Relaxed structures: Sc6Sb2As3Te

One point defect at a time was put into Sc6Sb2As3Te: Te-on-As antisite (site 1 of 2); Sb vacancy; Sc interstitial. The perfect cell has 36 atoms. Its lattice was held, and the atoms relaxed.

Sc6Sb2As3Te (C2/m), relaxed in r2SCAN:
{"group": "C2/m", "cell": {"a": 17.546, "b": 3.992, "c": 8.07, "beta": 104.05}, "sites": [["As", "2a", 0, 0, 0], ["As", "4i", 0.1655, 0.5, 0.3338], ["Sb", "4i", 0.1664, 0.5, 0.8327], ["Sc", "4i", 0.0044, 0.5, 0.2307], ["Sc", "4i", 0.1624, 0, 0.0948], ["Sc", "4i", 0.1737, 0, 0.5735], ["Te", "2c", 0, 0, 0.5]]}

Sc6Sb2As3Te (C2/m), relaxed in PBEsol:
{"group": "C2/m", "cell": {"a": 17.338, "b": 3.943, "c": 7.971, "beta": 104.16}, "sites": [["As", "2a", 0, 0, 0], ["As", "4i", 0.1655, 0.5, 0.3336], ["Sb", "4i", 0.1666, 0.5, 0.833], ["Sc", "4i", 0.0045, 0.5, 0.2317], ["Sc", "4i", 0.1619, 0, 0.0952], ["Sc", "4i", 0.1734, 0, 0.5726], ["Te", "2c", 0, 0, 0.5]]}

A neutral Te-on-As antisite (site 1 of 2) in Sc6Sb2As3Te (C2/m), 36-atom cell, relaxed in r2SCAN:
{"group": "P-1", "cell": {"a": 9.004, "b": 10.569, "c": 10.622, "alpha": 64.79, "beta": 85.97, "gamma": 65.16}, "sites": [["As", "2i", 0.1109, 0.5556, 0.1123], ["As", "2i", 0.2243, 0.1096, 0.2216], ["As", "2i", 0.3361, 0.6651, 0.3347], ["As", "2i", 0.4437, 0.2222, 0.4451], ["Sb", "2i", 0.1103, 0.0561, 0.6119], ["Sb", "2i", 0.2234, 0.606, 0.7194], ["Sb", "2i", 0.4438, 0.7234, 0.9449], ["Sc", "2i", 0.0253, 0.7364, 0.2527], ["Sc", "2i", 0.1042, 0.7949, 0.8623], ["Sc", "2i", 0.1268, 0.3003, 0.351], ["Sc", "2i", 0.2088, 0.3641, 0.9834], ["Sc", "2i", 0.2345, 0.8607, 0.4649], ["Sc", "2i", 0.3367, 0.9066, 0.1036], ["Sc", "2i", 0.3522, 0.4161, 0.5708], ["Sc", "2i", 0.4337, 0.4716, 0.2025], ["Sc", "2i", 0.4576, 0.9684, 0.6831], ["Te", "1a", 0, 0, 0], ["Te", "1g", 0, 0.5, 0.5], ["Te", "2i", 0.3248, 0.167, 0.8326]]}

A neutral Te-on-As antisite (site 1 of 2) in Sc6Sb2As3Te (C2/m), 36-atom cell, relaxed in PBEsol:
{"group": "P-1", "cell": {"a": 8.893, "b": 10.429, "c": 10.494, "alpha": 64.81, "beta": 86.06, "gamma": 65.23}, "sites": [["As", "2i", 0.1111, 0.5555, 0.1122], ["As", "2i", 0.2241, 0.1097, 0.2218], ["As", "2i", 0.3368, 0.6648, 0.335], ["As", "2i", 0.444, 0.222, 0.4448], ["Sb", "2i", 0.1102, 0.0559, 0.612], ["Sb", "2i", 0.2236, 0.6058, 0.7193], ["Sb", "2i", 0.4436, 0.7234, 0.9448], ["Sc", "2i", 0.0256, 0.7364, 0.2523], ["Sc", "2i", 0.1033, 0.7952, 0.863], ["Sc", "2i", 0.1268, 0.3012, 0.3513], ["Sc", "2i", 0.2087, 0.3634, 0.9832], ["Sc", "2i", 0.2353, 0.8602, 0.4645], ["Sc", "2i", 0.3369, 0.9073, 0.1033], ["Sc", "2i", 0.3512, 0.4152, 0.5709], ["Sc", "2i", 0.4333, 0.4717, 0.2032], ["Sc", "2i", 0.4578, 0.9692, 0.6833], ["Te", "1a", 0, 0, 0], ["Te", "1g", 0, 0.5, 0.5], ["Te", "2i", 0.3236, 0.167, 0.8325]]}

A neutral Sb vacancy in Sc6Sb2As3Te (C2/m), 36-atom cell, relaxed in r2SCAN:
35
Lattice="-1.958 3.9923 7.8291 -6.8149 1.9962 -7.8284 -8.7729 -5.9885 0.0007" pbc="T T T"
Sb -10.058 -0.042 -6.517
As -13.326 -2.003 -5.216
Sc -10.719 -1.964 -4.453
Te -7.789 1.997 -3.912
Sc -13.672 0.005 -3.329
Sc -4.881 1.994 -3.346
As -11.013 -3.987 -2.619
As -11.031 -0.004 -2.609
Sc -8.388 -3.995 -1.804
Sc -8.41 0.001 -1.797
Sc -8.39 3.993 -1.812
Sb -14.278 -1.97 -1.287
Sb -5.534 -0.001 -1.312
Sc -11.417 -2.024 -0.778
Sc -11.412 2.024 -0.783
Sc -2.669 0 -0.727
As -8.786 -1.99 0.005
As -17.534 -0.001 0.007
As -8.785 1.99 0.001
Sc -6.099 -2.009 0.741
Sc -6.104 2.012 0.739
Sc -14.93 -0.004 0.757
Sb -3.247 2.039 1.308
Sc -9.155 -3.983 1.805
Sc -9.084 0.004 1.805
Sc -9.151 3.979 1.805
As -6.531 0.001 2.607
As -6.51 3.999 2.615
Sc -3.878 0.002 3.322
Sc -12.678 -2.031 3.386
Te -9.783 -1.967 3.882
Te -9.778 1.967 3.889
Sc -6.862 1.994 4.497
As -4.21 1.995 5.217
Sb -7.457 -0.025 6.551

A neutral Sb vacancy in Sc6Sb2As3Te (C2/m), 36-atom cell, relaxed in PBEsol:
35
Lattice="-1.9423 3.9425 7.7308 -6.7269 1.9713 -7.7218 -8.6692 -5.9138 0.009" pbc="T T T"
Sb -9.937 -0.035 -6.427
As -13.164 -1.977 -5.138
Sc -10.581 -1.945 -4.387
Te -7.693 1.97 -3.855
Sc -13.511 0.005 -3.28
Sc -4.824 1.967 -3.309
As -10.885 -3.935 -2.568
As -10.897 -0.006 -2.57
Sc -8.291 -3.946 -1.783
Sc -8.31 0.002 -1.772
Sc -8.292 3.943 -1.79
Sb -14.109 -1.951 -1.26
Sb -5.464 0 -1.286
Sc -11.277 -1.99 -0.753
Sc -11.271 1.992 -0.76
Sc -2.625 0 -0.721
As -8.68 -1.966 0.013
As -17.324 -0.001 0.023
As -8.678 1.967 0.008
Sc -6.037 -1.983 0.743
Sc -6.041 1.987 0.742
Sc -14.752 -0.005 0.762
Sb -3.213 2.008 1.292
Sc -9.049 -3.934 1.798
Sc -8.988 0.005 1.797
Sc -9.045 3.929 1.796
As -6.46 0.001 2.579
As -6.436 3.948 2.587
Sc -3.833 0.003 3.292
Sc -12.525 -2.001 3.356
Te -9.666 -1.947 3.846
Te -9.662 1.948 3.854
Sc -6.788 1.971 4.439
As -4.167 1.97 5.155
Sb -7.375 -0.022 6.474

A neutral Sc interstitial in Sc6Sb2As3Te (C2/m), 36-atom cell, relaxed in r2SCAN:
37
Lattice="-1.958 3.9923 7.8291 -6.8149 1.9962 -7.8284 -8.7729 -5.9885 0.0007" pbc="T T T"
Sc -11.519 -1.991 -6.788
Sb -9.99 0.114 -6.456
As -13.421 -2 -5.191
Sc -10.521 -2.008 -4.138
Te -7.788 1.993 -3.928
Sc -13.637 -0.008 -3.375
Sc -4.888 1.96 -3.386
As -11.052 -4.054 -2.589
As -11.029 0.028 -2.574
Sc -8.475 -3.999 -1.809
Sc -8.405 0.019 -1.794
Sc -8.388 3.977 -1.817
Sb -14.282 -2.054 -1.395
Sb -5.52 0.055 -1.365
Sc -11.232 2.03 -0.853
Sc -11.447 -2.044 -0.758
Sc -2.678 0.016 -0.757
As -8.844 -1.994 -0.009
As -0.067 -0.006 -0.022
As -8.729 2.004 0.012
Sc -15.075 -0.315 0.645
Sc -6.318 -1.679 0.672
Sc -6.109 1.995 0.732
Sb -11.947 -0.109 1.34
Sb -3.262 1.989 1.312
Sc -9.212 -3.995 1.778
Sc -9.09 0.023 1.811
Sc -9.084 3.981 1.809
As -6.5 3.944 2.625
As -6.511 0.053 2.658
Sc -12.645 -2.05 3.371
Sc -3.883 0.061 3.396
Te -9.74 -1.994 3.911
Te -9.672 1.999 3.936
Sc -6.807 2.036 4.48
As -4.192 2.03 5.227
Sb -7.558 -0.007 6.404

A neutral Sc interstitial in Sc6Sb2As3Te (C2/m), 36-atom cell, relaxed in PBEsol:
37
Lattice="-1.9423 3.9425 7.7308 -6.7269 1.9713 -7.7218 -8.6692 -5.9138 0.009" pbc="T T T"
Sc -11.366 -1.964 -6.695
Sb -9.856 0.131 -6.35
As -13.266 -1.979 -5.122
Sc -10.394 -1.983 -4.086
Te -7.691 1.969 -3.868
Sc -4.827 1.931 -3.359
Sc -13.47 -0.012 -3.334
As -10.928 -4.008 -2.55
As -10.903 0.028 -2.524
Sc -8.385 -3.951 -1.786
Sc -8.31 0.019 -1.77
Sc -8.291 3.93 -1.789
Sb -14.113 -2.033 -1.37
Sb -5.458 0.061 -1.342
Sc -11.312 -2.026 -0.753
Sc -11.103 2.008 -0.814
Sc -2.65 0.015 -0.747
As -8.747 -1.97 -0.002
As -0.075 -0.006 -0.022
As -8.622 1.98 0.024
Sc -14.898 -0.293 0.649
Sc -6.244 -1.674 0.674
Sc -6.041 1.971 0.733
Sb -11.798 -0.125 1.33
Sb -3.23 1.962 1.299
Sc -9.108 -3.945 1.767
Sc -8.976 0.023 1.807
Sc -8.967 3.932 1.806
As -6.428 0.056 2.633
As -6.414 3.893 2.594
Sc -12.491 -2.027 3.35
Sc -3.837 0.065 3.38
Te -9.625 -1.969 3.871
Te -9.554 1.974 3.9
Sc -6.727 2.018 4.432
As -4.149 2.009 5.176
Sb -7.483 -0.009 6.314
